Relaxed structures: Al2S3

Films of Al2S3 with (100) faces were cut to different thicknesses. Each has the bulk's composition, and bare surfaces. The in-plane lattice was held at the bulk's, and all atoms relaxed.

Al2S3 (C2/m), relaxed in HSE06 (our DFT code):
{"group": "C2/m", "cell": {"a": 15.333, "b": 3.603, "c": 6.97, "beta": 102.96}, "sites": [["Al", "4i", 0.0875, 0, 0.2999], ["Al", "4i", 0.1612, 0.5, 0.8178], ["S", "4i", 0.0002, 0.5, 0.2459], ["S", "4i", 0.1729, 0, 0.0649], ["S", "4i", 0.1737, 0, 0.6063]]}

Al2S3 (C2/m), relaxed in LDA (SIESTA):
{"group": "C2/m", "cell": {"a": 15.209, "b": 3.583, "c": 6.933, "beta": 102.85}, "sites": [["Al", "4i", 0.0876, 0, 0.3024], ["Al", "4i", 0.1625, 0.5, 0.8167], ["S", "4i", 0.0013, 0.5, 0.7535], ["S", "4i", 0.1721, 0, 0.0633], ["S", "4i", 0.1793, 0, 0.6056]]}

The (100) surface of Al2S3 (C2/m), 7.4 Å film, relaxed in HSE06 (our DFT code):
10
Lattice="3.6031 0 0 0 6.9704 0 0 0 18.2701" pbc="T T F"
S 1.802 1.493 6.462
S 1.802 5.414 6.462
Al 0 6.939 7
Al 1.802 3.454 7.629
S 0 3.454 8.956
S 0 6.939 9.314
Al 1.802 6.939 10.641
Al 0 3.454 11.27
S 1.802 1.929 11.808
S 1.802 4.978 11.808

The (100) surface of Al2S3 (C2/m), 7.4 Å film, relaxed in PBEsol (our DFT code):
10
Lattice="3.5961 0 0 0 6.9581 0 0 0 18.2701" pbc="T T F"
S 1.798 1.491 6.449
S 1.798 5.404 6.449
Al 0 6.927 6.997
Al 1.798 3.448 7.627
S 0 3.448 8.962
S 0 6.927 9.308
Al 1.798 6.927 10.643
Al 0 3.448 11.274
S 1.798 1.925 11.821
S 1.798 4.97 11.821

The (100) surface of Al2S3 (C2/m), 7.4 Å film, relaxed in r2SCAN (our DFT code):
10
Lattice="3.607 0 0 0 6.9851 0 0 0 18.2701" pbc="T T F"
S 1.803 1.5 6.462
S 1.803 5.422 6.462
Al 0 6.953 6.997
Al 1.803 3.461 7.63
S 0 3.461 8.958
S 0 6.953 9.312
Al 1.803 6.953 10.64
Al 0 3.461 11.273
S 1.803 1.93 11.808
S 1.803 4.992 11.808

The (100) surface of Al2S3 (C2/m), 7.4 Å film, relaxed in LDA (SIESTA):
10
Lattice="3.5829 0 0 0 6.9327 0 0 0 18.2701" pbc="T T F"
S 1.791 1.494 6.434
S 1.791 5.376 6.434
Al 0 6.901 6.986
Al 1.791 3.435 7.639
S 0 3.435 8.975
S 0 6.901 9.295
Al 1.791 6.901 10.631
Al 0 3.435 11.284
S 1.791 1.909 11.836
S 1.791 4.961 11.836

The (100) surface of Al2S3 (C2/m), 14.9 Å film, relaxed in HSE06 (our DFT code):
20
Lattice="3.6031 0 0 0 6.9704 0 0 0 25.7044" pbc="T T F"
S 1.802 1.494 6.448
S 1.802 5.381 6.448
Al 0 6.918 6.919
Al 1.802 3.436 7.68
S 0 3.469 9.025
S 0 0.018 9.222
Al 1.802 6.875 10.507
Al 0 3.492 11.447
S 1.802 1.856 11.707
S 1.802 5.006 11.727
S 0 0.127 13.978
S 0 3.277 13.998
Al 1.802 1.641 14.258
Al 0 5.229 15.198
S 1.802 5.116 16.482
S 1.802 1.664 16.68
Al 0 1.697 18.024
Al 1.802 5.185 18.785
S 0 3.639 19.256
S 0 6.723 19.257

The (100) surface of Al2S3 (C2/m), 14.9 Å film, relaxed in PBEsol (our DFT code):
20
Lattice="3.5961 0 0 0 6.9581 0 0 0 25.7044" pbc="T T F"
S 1.798 1.494 6.475
S 1.798 5.371 6.457
Al 0 6.896 6.947
Al 1.798 3.433 7.711
S 0 3.567 9.061
S 0 0.134 9.24
Al 1.798 6.846 10.524
Al 0 3.482 11.474
S 1.798 1.852 11.715
S 1.798 5.004 11.782
S 0 0.12 13.922
S 0 3.272 13.99
Al 1.798 1.642 14.23
Al 0 5.236 15.181
S 1.798 4.99 16.464
S 1.798 1.557 16.643
Al 0 1.691 17.994
Al 1.798 5.186 18.757
S 0 3.63 19.229
S 0 6.711 19.248

The (100) surface of Al2S3 (C2/m), 14.9 Å film, relaxed in r2SCAN (our DFT code):
20
Lattice="3.607 0 0 0 6.9851 0 0 0 25.7044" pbc="T T F"
S 1.803 1.504 6.44
S 1.803 5.392 6.441
Al 0 6.938 6.91
Al 1.803 3.447 7.674
S 0 3.469 9.019
S 0 0.006 9.215
Al 1.803 6.894 10.5
Al 0 3.505 11.445
S 1.803 1.859 11.7
S 1.803 5.024 11.722
S 0 0.12 13.982
S 0 3.285 14.004
Al 1.803 1.639 14.26
Al 0 5.235 15.204
S 1.803 5.138 16.49
S 1.803 1.675 16.685
Al 0 1.697 18.03
Al 1.803 5.191 18.794
S 0 3.64 19.264
S 0 6.737 19.263

The (100) surface of Al2S3 (C2/m), 14.9 Å film, relaxed in LDA (SIESTA):
20
Lattice="3.5829 0 0 0 6.9327 0 0 0 25.7044" pbc="T T F"
S 1.791 1.508 6.483
S 1.791 5.351 6.457
Al 0 6.874 6.96
Al 1.791 3.431 7.739
S 0 3.634 9.089
S 0 0.22 9.24
Al 1.791 6.814 10.513
Al 0 3.473 11.491
S 1.791 1.843 11.716
S 1.791 5.001 11.81
S 0 0.104 13.895
S 0 3.262 13.989
Al 1.791 1.632 14.214
Al 0 5.224 15.192
S 1.791 4.885 16.465
S 1.791 1.472 16.615
Al 0 1.674 17.965
Al 1.791 5.164 18.745
S 0 3.597 19.222
S 0 6.687 19.247

The (100) surface of Al2S3 (C2/m), 22.3 Å film, relaxed in HSE06 (our DFT code):
30
Lattice="3.6031 0 0 0 6.9704 0 0 0 33.1388" pbc="T T F"
S 1.802 1.495 6.432
S 1.802 5.38 6.432
Al 0 6.918 6.899
Al 1.802 3.436 7.668
S 0 3.473 9.013
S 0 0.027 9.201
Al 1.802 6.866 10.482
Al 0 3.501 11.444
S 1.802 1.849 11.686
S 1.802 5.006 11.707
S 0 0.087 13.97
S 0 3.276 13.982
Al 1.802 1.613 14.178
Al 0 5.208 15.25
S 1.802 1.705 16.583
S 1.802 5.139 16.556
Al 0 1.636 17.889
Al 1.802 5.231 18.961
S 0 3.568 19.157
S 0 6.757 19.169
S 1.802 1.839 21.432
S 1.802 4.995 21.453
Al 0 3.343 21.694
Al 1.802 6.948 22.656
S 0 6.817 23.937
S 0 3.371 24.125
Al 1.802 3.408 25.471
Al 0 6.897 26.239
S 1.802 1.464 26.707
S 1.802 5.349 26.707

The (100) surface of Al2S3 (C2/m), 22.3 Å film, relaxed in PBEsol (our DFT code):
30
Lattice="3.5961 0 0 0 6.9581 0 0 0 33.1388" pbc="T T F"
S 1.798 1.492 6.479
S 1.798 5.368 6.461
Al 0 6.893 6.948
Al 1.798 3.43 7.716
S 0 3.567 9.067
S 0 0.138 9.24
Al 1.798 6.837 10.519
Al 0 3.49 11.486
S 1.798 1.847 11.71
S 1.798 5.002 11.782
S 0 0.075 13.931
S 0 3.265 14.002
Al 1.798 1.604 14.179
Al 0 5.208 15.25
S 1.798 1.696 16.571
S 1.798 5.136 16.568
Al 0 1.624 17.889
Al 1.798 5.228 18.96
S 0 3.567 19.137
S 0 6.757 19.208
S 1.798 1.83 21.357
S 1.798 4.985 21.429
Al 0 3.342 21.653
Al 1.798 6.953 22.62
S 0 6.694 23.899
S 0 3.265 24.071
Al 1.798 3.402 25.422
Al 0 6.897 26.19
S 1.798 1.464 26.678
S 1.798 5.34 26.66

The (100) surface of Al2S3 (C2/m), 22.3 Å film, relaxed in r2SCAN (our DFT code):
30
Lattice="3.607 0 0 0 6.9851 0 0 0 33.1388" pbc="T T F"
S 1.803 1.507 6.418
S 1.803 5.394 6.419
Al 0 6.939 6.884
Al 1.803 3.449 7.656
S 0 3.475 9.002
S 0 0.018 9.188
Al 1.803 6.888 10.47
Al 0 3.517 11.436
S 1.803 1.855 11.675
S 1.803 5.026 11.696
S 0 0.083 13.968
S 0 3.288 13.982
Al 1.803 1.616 14.174
Al 0 5.218 15.25
S 1.803 1.707 16.582
S 1.803 5.152 16.557
Al 0 1.64 17.889
Al 1.803 5.243 18.965
S 0 3.571 19.157
S 0 6.775 19.171
S 1.803 1.832 21.443
S 1.803 5.004 21.464
Al 0 3.341 21.703
Al 1.803 6.955 22.669
S 0 6.841 23.951
S 0 3.383 24.137
Al 1.803 3.41 25.483
Al 0 6.904 26.255
S 1.803 1.465 26.719
S 1.803 5.352 26.721

The (100) surface of Al2S3 (C2/m), 22.3 Å film, relaxed in LDA (SIESTA):
30
Lattice="3.5829 0 0 0 6.9327 0 0 0 33.1388" pbc="T T F"
S 1.791 1.507 6.496
S 1.791 5.35 6.47
Al 0 6.872 6.97
Al 1.791 3.43 7.754
S 0 3.634 9.105
S 0 0.224 9.25
Al 1.791 6.809 10.52
Al 0 3.485 11.513
S 1.791 1.844 11.72
S 1.791 5.003 11.822
S 0 0.064 13.909
S 0 3.257 14.013
Al 1.791 1.593 14.174
Al 0 5.197 15.261
S 1.791 1.688 16.557
S 1.791 5.119 16.581
Al 0 1.61 17.878
Al 1.791 5.214 18.965
S 0 3.55 19.126
S 0 6.743 19.23
S 1.791 1.804 21.316
S 1.791 4.964 21.418
Al 0 3.322 21.626
Al 1.791 6.931 22.619
S 0 6.583 23.889
S 0 3.173 24.033
Al 1.791 3.377 25.384
Al 0 6.867 26.168
S 1.791 5.3 26.643
S 1.791 1.457 26.668
